GeSiP2O (Cc)

This crystal was derived from GeSiN2O (Cc; itself made from Si2N2O by substitution) by replacing N by P.

Method
Structure relaxed by PBEsol in the program VASP. Also run on that structure: the hybrid B3LYP (VASP) and r2SCAN (VASP). Relaxed separately: the machine-learned potential SevenNet-l3i5.

Computing times, on virtual CPUs of a shared server
Method | k-points | One run
PBEsol (VASP) | 4×4×4 | 2.5 min on 1 CPU
r2SCAN (VASP) | 4×4×4 | 6.9 min on 1 CPU
B3LYP (VASP) | 3×3×2 | 2.9 min on 4 CPUs
SevenNet-l3i5 | n/a | under 1 s on 1 CPU
One run is the wall time to compute the 10-atom cell from scratch, at fixed geometry with those k-points, plus any analysis of its bands, orbitals and charges, which differs between methods.

The B3LYP k-mesh misses a band edge, which was reached by a step of 0.33 eV along the PBEsol bands. The formation energy's elemental references include orthorhombic P. In PBEsol, the conduction edge lies off the points of symmetry and was only roughly located, which at times puts the electron mass 10% or more off. In PBEsol, the valence edge lies off the points of symmetry and was only roughly located, which at times puts the hole mass 10% or more off.

Properties
Property | Method and value
Band gap (eV) | PBEsol gives 1.05, B3LYP gives 2.38, r2SCAN gives 1.34
Formation energy (eV/atom) | PBEsol gives −0.606, SevenNet-l3i5 gives −0.590
Volume per atom (Å³) | PBEsol gives 18.59, SevenNet-l3i5 gives 18.26
Mean static permittivity | PBEsol gives 12.2
Bulk modulus (GPa) | PBEsol gives 33, SevenNet-l3i5 gives 26
Harmonic-mean electron mass (m_e) | PBEsol gives 0.398, r2SCAN gives 0.400
Harmonic-mean hole mass (m_e) | PBEsol gives 0.65, r2SCAN gives 0.67
Long-wavelength refractive index | PBEsol gives 3.02

In PBEsol the gap is indirect; the valence edge is mainly P p.

Stability
At 0 K, PBEsol finds no imaginary vibration at the zone centre.

Structure
Monoclinic, Cc (No. 9), with a = 10.173 Å, b = 6.214 Å, c = 5.882 Å, β = 90.3°
P 4a (0.1526, 0.180, 0.859), 4a (0.3467, 0.301, 0.341)
O 4a (0.0064, 0.262, 0.326)
Si 4a (0.1501, 0.166, 0.245)
Ge 4a (0.3442, 0.664, 0.236)

Si has 1 O at 1.65 and 3 P at 2.24 to 2.27 Å; Ge has 1 O at 1.84 and 3 P at 2.30 to 2.34 Å.